Tetragonal VMn2Zn from first principles

The starting structure is a calculated one from the Alexandria database (agm001139231).

The DFT code relaxed the cell in PBEsol, with the DFT code's soft PAW datasets, plane waves to 420 eV, Gaussian smearing of 0.1 eV. A copy was also relaxed with the machine-learned potential SevenNet-l3i5.

Computing times, on virtual CPUs of a shared AMD EPYC server
Method | k-points | One run
PBEsol | 13×13×7 | 32 s on 1 CPU
r2SCAN | 13×13×7 | 30 s on 1 CPU
SevenNet-l3i5 | n/a | under 1 s on 1 CPU
PBEsol+DMFT (w2dynamics) | 12×12×6 | not given
One run is the wall time to compute the 4-atom cell from scratch, at fixed geometry with those k-points, plus any analysis of its bands, orbitals and charges, which differs between methods. DMFT's k-points and times are for primitive cells, which can have fewer atoms, and one run covers its bands and all the iterations of its loop.

The formation energy's elemental references include antiferromagnetic fcc Mn. Bulk VMn2Zn was computed with parallel spins. At its relaxed geometry under PBEsol, the lower of two antiparallel starts ends about 25 meV per magnetic atom higher, and no other order was tried.

Tetragonal, P4/mmm (No. 123), with a = 2.913 Å, c = 5.664 Å
V 1a (0, 0, 0)
Mn 2h (1/2, 1/2, 0.237)
Zn 1b (0, 0, 1/2)

At 0 K, PBEsol finds no imaginary vibration at the zone centre.

Formation energy (eV/atom): SevenNet-l3i5 gives −0.110
Volume per atom (Å³): SevenNet-l3i5 gives 12.45
Bulk modulus (GPa): SevenNet-l3i5 gives 131

The hybrid HSE06 in a DFT program has no result, as its electronic state failed the program's own checks. The hybrid HISS in a DFT program has no result, as its electronic state failed the program's own checks. Dynamical mean-field theory (PBEsol+DMFT in w2dynamics; U = 6 eV and J = 0.76 eV on Mn d; U = 4.9 eV and J = 0.64 eV on V d) describes the paramagnet at 600 K. Such results depend on U and J. The paramagnet is a metal whose quasiparticles are damped, so its mass enhancement is rough. It has a mass enhancement of 2.6 and unscreened d moments of up to 1.3 μB.